Orthorhombic CuTi from first principles

CuTi was derived from CuZr (P21/m) by replacing Zr by Ti.

How was it computed?
We optimised the atoms and lattice with plane-wave PBEsol in VASP, keeping the symmetry. For comparison we relaxed it with the machine-learned potential PET-MAD-S 1.6.

Computing times, on virtual CPUs of a shared server
Method | k-points | One run
PBEsol (VASP) | 12×9×12 | 2.5 min on 1 CPU
PET-MAD-S 1.6 | n/a | under 1 s on 1 CPU
One run is the wall time to compute the 4-atom cell from scratch, at fixed geometry with those k-points, plus any analysis of its bands, orbitals and charges, which differs between methods.

The cell's proportions changed by 30% as it relaxed. The density of states is a broadened average over interpolated bands, and can be 20% or more from the value at the Fermi level itself. In a related crystal, the mean Fermi velocity still moved on a denser k-mesh. The Fermi velocity is from interpolated bands, which at times puts it 10 to 20% too low.

What does the calculation predict?
Property | PBEsol | PET-MAD-S 1.6
Formation energy (eV/atom) | −0.042 | −0.075
Volume per atom (Å³) | 13.79 | 14.24
Bulk modulus (GPa) | n/a | 122
Density of states at E_F (states/eV per atom) | 1.08 | n/a
Mean Fermi velocity (10⁵ m/s) | 2.5 | n/a

It has no band gap in PBEsol, and the states at the Fermi level are mainly Ti d.

What is known of its stability?
At 0 K, PET-MAD-S 1.6 finds no imaginary vibration in a supercell of 64 atoms.

Where are the atoms?
The crystal is orthorhombic (Cmcm). Its primitive cell in POSCAR format:
CuTi
1.0
0 2.5558 0
-4.2586 0 0
0 -1.2779 5.0687
Cu Ti
2 2
Direct
0.0706 0.75 0.6412
0.9294 0.25 0.3588
0.3389 0.75 0.1777
0.6611 0.25 0.8223